Relaxed structures: Nb3Sb

Biaxial strain was applied to Nb3Sb in the (111) plane. Positive strain is tensile. The atoms and the rest of the lattice relaxed, so that the only stress is the imposed one.

Nb3Sb (Pm-3n), relaxed in rev-vdW-DF2 (VASP):
{"group": "Pm-3n", "cell": {"a": 5.287}, "sites": [["Nb", "6c", 0, 0.5, 0.25], ["Sb", "2a", 0, 0, 0]]}

Nb3Sb (Pm-3n), -2% biaxial strain in the (111) plane, relaxed in r2SCAN (our DFT code):
{"group": "R-3c", "cell": {"a": 7.319, "c": 9.325}, "sites": [["Nb", "18e", 0, 0.2472, 0.75], ["Sb", "6b", 0, 0, 0]]}

Nb3Sb (Pm-3n), -2% biaxial strain in the (111) plane, relaxed in PBEsol (our DFT code):
{"group": "R-3c", "cell": {"a": 7.258, "c": 9.246}, "sites": [["Nb", "18e", 0, 0.2475, 0.75], ["Sb", "6b", 0, 0, 0]]}

Nb3Sb (Pm-3n), -1% biaxial strain in the (111) plane, relaxed in r2SCAN (our DFT code):
{"group": "R-3c", "cell": {"a": 7.393, "c": 9.235}, "sites": [["Nb", "18e", 0, 0.2485, 0.75], ["Sb", "6b", 0, 0, 0]]}

Nb3Sb (Pm-3n), -1% biaxial strain in the (111) plane, relaxed in PBEsol (our DFT code):
{"group": "R-3c", "cell": {"a": 7.332, "c": 9.157}, "sites": [["Nb", "18e", 0, 0.2487, 0.75], ["Sb", "6b", 0, 0, 0]]}

Nb3Sb (Pm-3n), +1% biaxial strain in the (111) plane, relaxed in r2SCAN (our DFT code):
{"group": "R-3c", "cell": {"a": 7.543, "c": 9.061}, "sites": [["Nb", "18e", 0, 0.2514, 0.25], ["Sb", "6b", 0, 0, 0]]}

Nb3Sb (Pm-3n), +1% biaxial strain in the (111) plane, relaxed in PBEsol (our DFT code):
{"group": "R-3c", "cell": {"a": 7.48, "c": 8.986}, "sites": [["Nb", "18e", 0, 0.2513, 0.25], ["Sb", "6b", 0, 0, 0]]}

Nb3Sb (Pm-3n), +2% biaxial strain in the (111) plane, relaxed in r2SCAN (our DFT code):
{"group": "R-3c", "cell": {"a": 7.617, "c": 8.977}, "sites": [["Nb", "18e", 0, 0.2527, 0.25], ["Sb", "6b", 0, 0, 0]]}

Nb3Sb (Pm-3n), +2% biaxial strain in the (111) plane, relaxed in PBEsol (our DFT code):
{"group": "R-3c", "cell": {"a": 7.554, "c": 8.906}, "sites": [["Nb", "18e", 0, 0.2525, 0.25], ["Sb", "6b", 0, 0, 0]]}

Nb3Sb (Pm-3n), +2% biaxial strain in the (111) plane, relaxed in rev-vdW-DF2 (VASP):
{"group": "R-3c", "cell": {"a": 7.626, "c": 8.981}, "sites": [["Nb", "18e", 0, 0.2526, 0.25], ["Sb", "6b", 0, 0, 0]]}

Nb3Sb (Pm-3n), +2% biaxial strain in the (111) plane, other dimensions held, relaxed in r2SCAN (our DFT code):
{"group": "R-3c", "cell": {"a": 7.617, "c": 9.146}, "sites": [["Nb", "18e", 0, 0.2515, 0.25], ["Sb", "6b", 0, 0, 0]]}

Nb3Sb (Pm-3n), +2% biaxial strain in the (111) plane, other dimensions held, relaxed in PBEsol (our DFT code):
{"group": "R-3c", "cell": {"a": 7.554, "c": 9.071}, "sites": [["Nb", "18e", 0, 0.2513, 0.25], ["Sb", "6b", 0, 0, 0]]}
